Relaxed structures: CdO

Films of CdO were cut with (10-10) or (11-20) faces. Each has the bulk's composition, and bare surfaces. The in-plane lattice was held at the bulk's, and all atoms relaxed.

CdO (P63mc), relaxed in HSE06 (our DFT code):
{"group": "P6_3mc", "cell": {"a": 3.634, "c": 5.704}, "sites": [["Cd", "2b", "1/3", "2/3", 0.5073], ["O", "2b", "1/3", "2/3", 0.8954]]}

The (10-10) surface of CdO (P63mc), 12.6 Å film, relaxed in HSE06 (our DFT code):
16
Lattice="5.7044 0 0 0 3.634 0 0 0 23.4624" pbc="T T F"
O 3.449 0.908 6.52
Cd 5.501 0.908 6.803
Cd 2.824 2.725 7.441
O 0.62 2.725 7.567
O 3.481 2.725 9.608
Cd 5.676 2.725 9.712
Cd 2.85 0.908 10.635
O 0.636 0.908 10.711
O 3.488 0.908 12.752
Cd 5.703 0.908 12.827
Cd 2.824 2.725 13.75
O 0.629 2.725 13.854
O 3.473 2.725 15.895
Cd 5.676 2.725 16.021
Cd 2.649 0.908 16.659
O 0.597 0.908 16.943

The (10-10) surface of CdO (P63mc), 12.6 Å film, relaxed in r2SCAN (our DFT code):
16
Lattice="5.6268 0 0 0 3.6521 0 0 0 23.4624" pbc="T T F"
O 3.367 0.913 6.465
Cd 5.431 0.913 6.788
Cd 2.804 2.739 7.423
O 0.6 2.739 7.558
O 3.419 2.739 9.588
Cd 5.624 2.739 9.705
Cd 2.836 0.913 10.627
O 0.616 0.913 10.712
Cd 0.023 0.913 12.835
O 3.429 0.913 12.751
Cd 2.81 2.739 13.758
O 0.605 2.739 13.874
O 3.414 2.739 15.905
Cd 5.617 2.739 16.039
Cd 2.617 0.913 16.675
O 0.554 0.913 16.997

The (10-10) surface of CdO (P63mc), 12.6 Å film, relaxed in LDA (CP2K):
16
Lattice="5.6271 0 0 0 3.6035 0 0 0 23.4624" pbc="T T F"
O 3.364 0.901 6.493
Cd 5.39 0.901 6.919
Cd 2.79 2.703 7.457
O 0.621 2.703 7.642
O 3.441 2.703 9.591
Cd 5.617 2.703 9.761
Cd 2.833 0.901 10.62
O 0.644 0.901 10.749
O 3.457 0.901 12.713
Cd 0.019 0.901 12.843
Cd 2.803 2.703 13.701
O 0.627 2.703 13.871
O 3.434 2.703 15.82
Cd 5.603 2.703 16.005
Cd 2.577 0.901 16.543
O 0.55 0.901 16.969

The (11-20) surface of CdO (P63mc), 14.5 Å film, relaxed in HSE06 (our DFT code):
32
Lattice="5.7044 0 0 0 6.2943 0 0 0 25.685" pbc="T T F"
O 0.626 0.495 6.49
O 3.478 2.652 6.49
Cd 2.696 0.715 6.691
Cd 5.548 2.432 6.691
O 0.616 3.652 8.305
Cd 2.823 3.704 8.259
Cd 5.676 5.738 8.259
O 3.468 5.79 8.305
O 0.608 0.511 10.101
Cd 2.821 0.538 10.139
O 3.46 2.636 10.101
Cd 5.673 2.609 10.139
O 0.612 3.668 11.942
Cd 2.827 3.675 11.923
O 3.464 5.774 11.942
Cd 5.679 5.767 11.923
O 0.612 0.521 13.743
O 3.464 2.626 13.743
Cd 2.827 0.527 13.762
Cd 5.679 2.62 13.762
Cd 2.821 3.685 15.546
Cd 5.673 5.756 15.546
O 0.608 3.658 15.584
O 3.46 5.783 15.584
O 0.616 0.505 17.38
Cd 2.823 0.556 17.426
O 3.468 2.642 17.38
Cd 5.676 2.591 17.426
Cd 2.696 3.862 18.994
Cd 5.548 5.58 18.994
O 0.626 3.642 19.195
O 3.478 5.799 19.195

The (11-20) surface of CdO (P63mc), 14.5 Å film, relaxed in PBEsol (our DFT code):
32
Lattice="5.656 0 0 0 6.2775 0 0 0 25.685" pbc="T T F"
O 0.604 0.448 6.463
O 3.432 2.691 6.463
Cd 2.655 0.764 6.75
Cd 5.483 2.375 6.75
O 0.61 3.631 8.321
Cd 2.81 3.706 8.266
Cd 5.638 5.711 8.266
O 3.438 5.785 8.321
O 0.601 0.504 10.099
O 3.429 2.635 10.099
Cd 2.808 0.541 10.154
Cd 5.636 2.598 10.154
O 0.608 3.657 11.948
Cd 2.816 3.666 11.921
O 3.436 5.759 11.948
Cd 5.644 5.751 11.921
O 0.608 0.518 13.737
O 3.436 2.621 13.737
Cd 2.816 0.527 13.764
Cd 5.644 2.612 13.764
Cd 2.808 3.68 15.531
Cd 5.636 5.737 15.531
O 0.601 3.642 15.586
O 3.429 5.774 15.586
O 0.61 0.492 17.364
Cd 2.81 0.567 17.419
O 3.438 2.647 17.364
Cd 5.638 2.572 17.419
Cd 2.655 3.902 18.935
Cd 5.483 5.514 18.935
O 0.604 3.587 19.222
O 3.432 5.83 19.222

The (11-20) surface of CdO (P63mc), 14.5 Å film, relaxed in r2SCAN (our DFT code):
32
Lattice="5.6268 0 0 0 6.3257 0 0 0 25.685" pbc="T T F"
O 0.592 0.476 6.43
O 3.405 2.687 6.43
Cd 2.673 0.726 6.669
Cd 5.486 2.436 6.669
Cd 2.805 3.721 8.234
Cd 5.619 5.767 8.234
O 0.591 3.669 8.287
O 3.404 5.819 8.287
O 0.582 0.513 10.082
Cd 2.803 0.54 10.129
O 3.395 2.65 10.082
Cd 5.616 2.623 10.129
O 0.588 3.687 11.94
Cd 2.81 3.692 11.915
O 3.401 5.801 11.94
Cd 5.623 5.797 11.915
O 0.588 0.524 13.745
O 3.401 2.638 13.745
Cd 2.81 0.529 13.77
Cd 5.623 2.634 13.77
O 0.582 3.676 15.603
Cd 2.803 3.703 15.556
O 3.395 5.812 15.603
Cd 5.616 5.786 15.556
O 0.591 0.507 17.398
O 3.404 2.656 17.398
Cd 2.805 0.559 17.451
Cd 5.619 2.604 17.451
Cd 2.673 3.889 19.016
Cd 5.486 5.599 19.016
O 0.592 3.639 19.255
O 3.405 5.85 19.255

The (11-20) surface of CdO (P63mc), 14.5 Å film, relaxed in LDA (CP2K):
32
Lattice="5.6271 0 0 0 6.2415 0 0 0 25.685" pbc="T T F"
O 0.597 0.435 6.492
O 3.41 2.686 6.492
Cd 2.64 0.76 6.783
Cd 5.453 2.36 6.783
O 0.611 3.606 8.35
Cd 2.795 3.688 8.294
Cd 5.608 5.674 8.294
O 3.424 5.756 8.35
O 0.6 0.499 10.113
O 3.414 2.622 10.113
Cd 2.792 0.54 10.171
Cd 5.606 2.58 10.171
Cd 2.801 3.646 11.926
Cd 5.615 5.717 11.926
O 0.609 3.635 11.954
O 3.422 5.727 11.954
O 0.609 0.514 13.731
O 3.422 2.606 13.731
Cd 2.801 0.525 13.759
Cd 5.615 2.596 13.759
Cd 2.792 3.661 15.514
Cd 5.606 5.701 15.514
O 0.6 3.619 15.572
O 3.414 5.743 15.572
O 0.611 0.485 17.335
O 3.424 2.635 17.335
Cd 2.795 0.567 17.391
Cd 5.608 2.553 17.391
Cd 2.64 3.881 18.902
Cd 5.453 5.481 18.902
O 0.597 3.556 19.193
O 3.41 5.806 19.193
